Relaxed structures: SrCaPb2Te4

In SrCaPb2Te4, every Te atom was replaced by S or Se. Each began in the structure of SrCaPb2Te4, and the atoms and the lattice relaxed within its symmetry.

SrCaPb2Te4 (Imma), relaxed in HSE06 (VASP):
{"group": "Imma", "cell": {"a": 9.259, "b": 9.26, "c": 13.093}, "sites": [["Ca", "4d", 0.25, 0.25, 0.75], ["Pb", "4b", 0, 0, 0.5], ["Pb", "4c", 0.25, 0.25, 0.25], ["Sr", "4a", 0, 0, 0], ["Te", "8h", 0, 0.0046, 0.7478], ["Te", "8i", 0.2461, 0.25, 0.5026]]}

SrCaPb2Te4 (Imma), relaxed in PBEsol (VASP):
{"group": "Imma", "cell": {"a": 9.152, "b": 9.152, "c": 12.94}, "sites": [["Ca", "4b", 0, 0, 0.5], ["Pb", "4a", 0, 0, 0], ["Pb", "4c", 0.25, 0.25, 0.25], ["Sr", "4d", 0.25, 0.25, 0.75], ["Te", "8h", 0, 0.0038, 0.253], ["Te", "8i", 0.2449, 0.25, 0.4978]]}

SrCaPb2Te4 (Imma), relaxed in r2SCAN (VASP):
{"group": "Imma", "cell": {"a": 9.279, "b": 9.284, "c": 13.123}, "sites": [["Ca", "4c", 0.25, 0.25, 0.25], ["Pb", "4b", 0, 0, 0.5], ["Pb", "4d", 0.25, 0.25, 0.75], ["Sr", "4a", 0, 0, 0], ["Te", "8h", 0, 0.0052, 0.252], ["Te", "8i", 0.2465, 0.25, 0.497]]}

SrCaPb2S4 (Imma), relaxed in PBEsol (VASP):
{"group": "Imma", "cell": {"a": 8.296, "b": 8.319, "c": 11.745}, "sites": [["Ca", "4c", 0.25, 0.25, 0.25], ["Pb", "4b", 0, 0, 0.5], ["Pb", "4d", 0.25, 0.25, 0.75], ["S", "8h", 0, 0.0106, 0.2496], ["S", "8i", 0.2487, 0.25, 0.0059], ["Sr", "4a", 0, 0, 0]]}

SrCaPb2S4 (Imma), relaxed in r2SCAN (VASP):
{"group": "Imma", "cell": {"a": 8.391, "b": 8.417, "c": 11.882}, "sites": [["Ca", "4d", 0.25, 0.25, 0.75], ["Pb", "4b", 0, 0, 0.5], ["Pb", "4c", 0.25, 0.25, 0.25], ["S", "8h", 0, 0.0105, 0.7504], ["S", "8i", 0.2487, 0.25, 0.9943], ["Sr", "4a", 0, 0, 0]]}

SrCaPb2Se4 (Imma), relaxed in PBEsol (VASP):
{"group": "Imma", "cell": {"a": 8.61, "b": 8.625, "c": 12.183}, "sites": [["Ca", "4d", 0.25, 0.25, 0.75], ["Pb", "4b", 0, 0, 0.5], ["Pb", "4c", 0.25, 0.25, 0.25], ["Se", "8h", 0, 0.0088, 0.7496], ["Se", "8i", 0.2497, 0.25, 0.5049], ["Sr", "4a", 0, 0, 0]]}

SrCaPb2Se4 (Imma), relaxed in r2SCAN (VASP):
{"group": "Imma", "cell": {"a": 8.707, "b": 8.727, "c": 12.324}, "sites": [["Ca", "4d", 0.25, 0.25, 0.75], ["Pb", "4b", 0, 0, 0.5], ["Pb", "4c", 0.25, 0.25, 0.25], ["Se", "8h", 0, 0.0088, 0.7497], ["Se", "8i", 0.2499, 0.25, 0.5048], ["Sr", "4a", 0, 0, 0]]}
